Cu2HPO4 (P1)

Cu2HPO4 was derived from Ag2HPS4 (P1) by replacing Ag by Cu, then replacing S by O.

We optimised the atoms and lattice with plane-wave PBEsol in VASP. We then ran the hybrid HSE06 (VASP) and r2SCAN (VASP) on the result.

Computing times, on virtual CPUs of a shared Intel Xeon server
Method | k-points | One run
PBEsol (VASP) | 7×7×6 | 3.2 min on 1 CPU
r2SCAN (VASP) | 7×7×6 | 4.2 min on 4 CPUs
HSE06 (VASP) | 8×8×6 | 29 min on 16 CPUs
One run is the wall time to compute the 8-atom cell from scratch, at fixed geometry with those k-points, plus any analysis of its bands, orbitals and charges, which differs between methods. HSE06 (VASP) takes its exact exchange from every second k-point along each axis.

An atom moved by 0.8 Å as the cell relaxed, so its bonds may not be those that it was built with. The formation energy's elemental references include orthorhombic P.

Triclinic, P1 (No. 1), with a = 4.443 Å, b = 4.835 Å, c = 5.191 Å, α = 111.1°, β = 109.3°, γ = 98.5°
H (0.329, 0.338, 0.722)
P (0.776, 0.233, 0.506)
O (0.629, 0.475, 0.668), (0.848, 0.289, 0.249), (0.120, 0.260, 0.751), (0.537, 0.909, 0.364)
Cu (0.801, 0.884, 0.964), (0.164, 0.630, 0.300)

P has 4 O at 1.51 to 1.58 Å.

Property | Method and value
Band gap (eV) | PBEsol gives 1.53, HSE06 gives 3.19, r2SCAN gives 1.79
Formation energy (eV/atom) | PBEsol gives −1.277
Volume per atom (Å³) | PBEsol gives 11.69
Harmonic-mean electron mass (m_e) | PBEsol gives 0.801, r2SCAN gives 0.774
Harmonic-mean hole mass (m_e) | r2SCAN gives 3.03

In PBEsol the gap is indirect; the valence edge is mainly Cu d; the conduction edge is mainly Cu d and O s. The machine-learned potential SevenNet-0 has no result, as its cell changes shape by over a third as it relaxes.